Relaxed structures: MnFeNi

Biaxial strain was applied to MnFeNi in the (001) plane. Positive strain is tensile. Indices refer to the conventional cell of the ordered crystal (Imm2). The atoms and the rest of the lattice relaxed, so that the only stress is the imposed one.

MnFeNi (Imm2), -2.4% biaxial strain in the (001) plane, relaxed in PBEsol (VASP) (doubtful):
{"group": "Imm2", "cell": {"a": 2.353, "b": 3.378, "c": 7.405}, "sites": [["Fe", "2a", 0, 0, 0.9945], ["Mn", "2a", 0, 0, 0.339], ["Ni", "2a", 0, 0, 0.6664]]}

MnFeNi (Imm2), -1.2% biaxial strain in the (001) plane, relaxed in PBEsol (VASP) (doubtful):
{"group": "Imm2", "cell": {"a": 2.382, "b": 3.42, "c": 7.339}, "sites": [["Fe", "2a", 0, 0, 0.9955], ["Mn", "2a", 0, 0, 0.3381], ["Ni", "2a", 0, 0, 0.6663]]}

MnFeNi (Imm2), +1.2% biaxial strain in the (001) plane, relaxed in PBEsol (VASP) (doubtful):
{"group": "Imm2", "cell": {"a": 2.44, "b": 3.503, "c": 7.224}, "sites": [["Fe", "2a", 0, 0, 0.9978], ["Mn", "2a", 0, 0, 0.3361], ["Ni", "2a", 0, 0, 0.6661]]}

MnFeNi (Imm2), +2.4% biaxial strain in the (001) plane, relaxed in PBEsol (VASP) (doubtful):
{"group": "Imm2", "cell": {"a": 2.469, "b": 3.544, "c": 7.172}, "sites": [["Fe", "2a", 0, 0, 0.9991], ["Mn", "2a", 0, 0, 0.3349], ["Ni", "2a", 0, 0, 0.666]]}

MnFeNi (Imm2), +2.4% biaxial strain in the (001) plane, other dimensions held, relaxed in PBEsol (VASP) (doubtful):
{"group": "Imm2", "cell": {"a": 2.469, "b": 3.544, "c": 7.279}, "sites": [["Fe", "2a", 0, 0, 0.9977], ["Mn", "2a", 0, 0, 0.3362], ["Ni", "2a", 0, 0, 0.6661]]}
